In2MnHgF6 (Fm-3m)

This crystal was derived from In2MnZnF6 (Fm-3m) by replacing Zn by Hg.

r2SCAN: meta-GGA DFT (our DFT code), gave the structure
HSE06: hybrid DFT (our DFT code), relaxed for itself
PBEsol: plane-wave DFT (our DFT code), relaxed for itself

Computing times, on virtual CPUs of a shared AMD EPYC server
Method | k-points | One run
r2SCAN (our DFT code) | 7×7×7 | 84 s on 1 CPU
PBEsol (our DFT code) | 7×7×7 | 49 s on 1 CPU
OFR2 (VASP) | 7×7×7 | not given
r2SCAN (our DFT code, second run) | 7×7×7 | 47 s on 1 CPU
DSH (our DFT code) | 4×4×4 | 64 s on 4 CPUs
HSE06 (our DFT code) | 7×7×7 | 39 s on 16 CPUs
HSE06 (VASP) | 6×6×6 | not given
PBEsol+DMFT (w2dynamics) | 8×8×8 | not given
One run is the wall time to compute the 10-atom cell from scratch, at fixed geometry with those k-points, plus any analysis of its bands, orbitals and charges, which differs between methods. HSE06 (VASP) takes its exact exchange from every second k-point along each axis. One run of DSH (our DFT code) leaves out the run for its permittivity. DMFT's k-points and times are for primitive cells, which can have fewer atoms, and one run covers its bands and all the iterations of its loop.

A machine-learned potential finds that this structure, once disturbed, distorts and gains at least 151 meV per atom. Spin-orbit coupling is left out of the properties listed below, though the crystal holds Hg. The formation energy's elemental references include antiferromagnetic fcc Mn. Bulk In2MnHgF6 was computed with parallel spins. At its relaxed geometry under PBEsol, the lower of two antiparallel starts ends within 15 meV per magnetic atom, so the true order is left open.

Property | r2SCAN | HSE06 | PBEsol
Band gap (eV) | 0.77 | 1.72 | 0.74
Formation energy (eV/atom) | −2.020 | −1.864 | −1.764
Spin moment per atom (μB) | 0.30 | 0.30 | 0.30
Volume per atom (Å³) | 18.80 | 20.26 | 18.36

In r2SCAN the valence edge is mainly Hg s; the conduction edge is mainly Mn d and F p. Local-orbital PBEsol+U in the program SIESTA disagrees on the spin moment per atom, giving 0.50 μB. Dynamical mean-field theory (PBEsol+DMFT in w2dynamics; U = 6.8 eV and J = 0.76 eV on Mn d; a static U of 12 eV on F p) describes the paramagnet at 600 K. Such results depend on U and J, and a gap is typically 0.6 eV off. The paramagnet is an insulator, whose states are 2% Mn d just below the gap and 79% just above. It has a gap of about 1.5 eV and unscreened d moments of up to 3.0 μB.

At 0 K, r2SCAN finds it unstable, with imaginary vibration at the zone centre (down to 88i cm⁻¹).

The crystal is cubic (Fm-3m). Its primitive cell in POSCAR format:
In2MnHgF6
1.0
-3.215 -4.5467 3.215
3.215 -4.5467 3.215
0 0 6.43
F Mn Hg In
6 1 1 2
Direct
0.7002 0.2998 0.2998
0.2998 0.7002 0.7002
0.2998 0.7002 0.2998
0.7002 0.2998 0.7002
0.2998 0.2998 0.7002
0.7002 0.7002 0.2998
0.5 0.5 0.5
0 0 0
0.25 0.25 0.25
0.75 0.75 0.75